Relaxed structures: TaMnFe4

In TaMnFe4, every Ta atom was replaced by V, Nb or W. Each began in the structure of TaMnFe4, and the atoms and the lattice relaxed within its symmetry.

VMnFe4 (P63mc), held on the lattice of TaMnFe4, spin-polarized, relaxed in PBEsol (VASP) (doubtful):
{"group": "P6_3mc", "cell": {"a": 4.658, "c": 7.567}, "sites": [["Fe", "2a", 0, 0, 0.4944], ["Fe", "6c", 0.1703, 0.3406, 0.2484], ["Mn", "2b", "1/3", "2/3", 0.9422], ["V", "2b", "1/3", "2/3", 0.5684]]}
